Cs3HoBr6 (Fm-3m)

Cs3HoBr6 was built from Cs3ErCl6 (Fm-3m) by replacing Cl by Br, then replacing Er by Ho.

PBEsol: plane-wave DFT (VASP), gave the structure
SevenNet-l3i5: machine-learned potential, relaxed for itself

Computing times, on virtual CPUs of a shared server
Method | k-points | One run
PBEsol (VASP) | 4×4×4 | 2.9 min on 16 CPUs
r2SCAN (VASP) | 4×4×4 | 29 min on 2 CPUs
SevenNet-l3i5 | n/a | under 1 s on 1 CPU
One run is the wall time to compute the 10-atom cell from scratch, at fixed geometry with those k-points, plus any analysis of its bands, orbitals and charges, which differs between methods.

A machine-learned potential finds that this structure, once disturbed, distorts and gains at least 36 meV per atom. The formation energy's elemental references include the Br2 molecule. PBEsol: Without U the 4f levels lie too near the Fermi level. The spins were started parallel, and another order may lie lower.

data_Cs3HoBr6
_symmetry_space_group_name_H-M 'Fm-3m'
_symmetry_Int_Tables_number 225
_cell_length_a 12.149
_cell_length_b 12.149
_cell_length_c 12.149
_cell_angle_alpha 90
_cell_angle_beta 90
_cell_angle_gamma 90
loop_
_atom_site_label
_atom_site_fract_x
_atom_site_fract_y
_atom_site_fract_z
Br1 0 0 0.2262
Cs1 0.25 0.25 0.25
Cs2 0 0 0.5
Ho1 0 0 0

Ho has 6 Br at 2.75 Å.

Property | Method and value
Band gap (eV) | PBEsol gives 0.79
Formation energy (eV/atom) | PBEsol gives −1.939, SevenNet-l3i5 gives −1.940
Spin moment per atom (μB) | PBEsol gives 0.40
Volume per atom (Å³) | PBEsol gives 44.83, SevenNet-l3i5 gives 47.67

In PBEsol the valence edge is mainly Ho f; the conduction edge is mainly Ho f.

At 0 K, SevenNet-l3i5 finds it unstable, with imaginary vibration at the zone centre (down to 26i cm⁻¹).